Relaxed structures: GaAlB2N4

Hydrostatic pressure was applied to GaAlB2N4. The atoms and the lattice relaxed at each pressure.

GaAlB2N4 (P3m1), at 2 GPa, relaxed in rev-vdW-DF2 (VASP):
{"group": "P3m1", "cell": {"a": 2.747, "c": 12.284}, "sites": [["Al", "1a", 0, 0, 0.5128], ["B", "1a", 0, 0, 0.9997], ["B", "1b", "1/3", "2/3", 0.7749], ["Ga", "1b", "1/3", "2/3", 0.286], ["N", "1b", "1/3", "2/3", 0.4518], ["N", "1b", "1/3", "2/3", 0.9939], ["N", "1c", "2/3", "1/3", 0.2122], ["N", "1c", "2/3", "1/3", 0.7688]]}

GaAlB2N4 (P3m1), at 4 GPa, relaxed in rev-vdW-DF2 (VASP):
{"group": "P3m1", "cell": {"a": 2.786, "c": 9.469}, "sites": [["Al", "1a", 0, 0, 0.5594], ["B", "1a", 0, 0, 0.0155], ["B", "1b", "1/3", "2/3", 0.7982], ["Ga", "1b", "1/3", "2/3", 0.277], ["N", "1b", "1/3", "2/3", 0.4766], ["N", "1b", "1/3", "2/3", 0.959], ["N", "1c", "2/3", "1/3", 0.1749], ["N", "1c", "2/3", "1/3", 0.7394]]}

GaAlB2N4 (P3m1), at 8 GPa, relaxed in rev-vdW-DF2 (VASP):
{"group": "P3m1", "cell": {"a": 2.77, "c": 9.407}, "sites": [["Al", "1a", 0, 0, 0.5606], ["B", "1a", 0, 0, 0.0164], ["B", "1b", "1/3", "2/3", 0.7981], ["Ga", "1b", "1/3", "2/3", 0.2773], ["N", "1b", "1/3", "2/3", 0.4766], ["N", "1b", "1/3", "2/3", 0.9589], ["N", "1c", "2/3", "1/3", 0.1736], ["N", "1c", "2/3", "1/3", 0.7385]]}
